Cubic Nb6IrPt from first principles

This crystal was derived from Nb3Pt (Pm-3n) by replacing 50% of the Pt by Ir in an ordered pattern.

Structure relaxed by r2SCAN in the program VASP. Relaxed separately: PBEsol (VASP).

Computing times, on virtual CPUs of a shared Intel Xeon server
Method | k-points | One run
r2SCAN (VASP) | 8×8×8 | 5.4 min on 1 CPU
PBEsol (VASP) | 8×8×8 | 2.1 min on 1 CPU
TASK (VASP) | 8×8×8 | 4.7 min on 1 CPU
LAK (VASP) | 8×8×8 | 10 min on 1 CPU
HSE06 (VASP) | 6×6×6 | 12 min on 16 CPUs
One run is the wall time to compute the 8-atom cell from scratch, at fixed geometry with those k-points, plus any analysis of its bands, orbitals and charges, which differs between methods. HSE06 (VASP) takes its exact exchange from every second k-point along each axis.

The thermal expansion is from quasi-harmonic theory to first order, for the perfect crystal. Against 74 measured crystals, r2SCAN's mean coefficient was typically 10% off, and one time in ten 30% or more. PBEsol's was no worse, at 9% and 21%. The phonons were computed in supercells, with k-meshes of their own and a smearing of 0.3 eV. The learned potential's expansion is only a rough guide: typically 10% off PBEsol's, and at times a third or more. A metal's electrons add a small part, which the learned potential leaves out. The heat capacity is that of harmonic phonons and any free electrons at the static lattice, with the work of expansion. Against 65 measured crystals, the heat capacity in r2SCAN or PBEsol was typically 1.5% off, and one time in ten 5% or more.

Property | r2SCAN | PBEsol
Formation energy (eV/atom) | −0.486 | −0.436
Volume per atom (Å³) | 17.14 | 16.75
Mean linear thermal expansion coefficient at 300 K (10⁻⁶/K) | 5.93 | 5.94
Heat capacity at constant pressure at 300 K (J/(K·mol of atoms)) | 24.5 | 24.5

It has no band gap in r2SCAN, and the states at the Fermi level are mainly Nb d. It has none in HSE06 either.

At 0 K, r2SCAN finds no imaginary vibration at the zone centre.

The crystal is cubic (Pm-3). Its primitive cell in extended XYZ format, in Å:
8
Lattice="5.1567 0 0 0 5.1567 0 0 0 5.1567" pbc="T T T"
Nb 1.281 0 2.578
Nb 3.876 0 2.578
Nb 2.578 3.876 0
Nb 2.578 1.281 0
Nb 0 2.578 3.876
Nb 0 2.578 1.281
Ir 0 0 0
Pt 2.578 2.578 2.578